Relaxed structures: GeSb2SeTe3

In a sheet of GeSb2SeTe3, every Sb atom was replaced by Sc or Bi. Each began in the structure of GeSb2SeTe3, and the atoms and the in-plane lattice relaxed within its symmetry.

A sheet of GeSb2SeTe3, relaxed in rVV10:
7
Lattice="4.2412 0 0 -2.1206 3.673 0 0 0 24.1269" pbc="T T F"
Se 0 0 6.431
Ge 2.121 1.224 7.599
Te 0 2.449 9.95
Sb 0 0 11.736
Te 2.121 1.224 13.829
Sb 0 2.449 15.909
Te 0 0 17.682

A sheet of GeSc2SeTe3, relaxed in rVV10:
7
Lattice="4.0744 0 0 -2.0372 3.5285 0 0 0 24.2088" pbc="T T F"
Se 0 0 6.375
Ge 2.037 1.176 7.656
Te 0 2.352 10.336
Sc 0 0 11.967
Te 2.037 1.176 13.881
Sc 0 2.352 15.835
Te 0 0 17.426

A sheet of GeBi2SeTe3, relaxed in rVV10:
7
Lattice="4.3132 0 0 -2.1566 3.7353 0 0 0 24.9676" pbc="T T F"
Se 0 0 6.819
Ge 2.157 1.245 7.945
Te 0 2.49 10.274
Bi 0 0 12.107
Te 2.157 1.245 14.261
Bi 0 2.49 16.413
Te 0 0 18.227
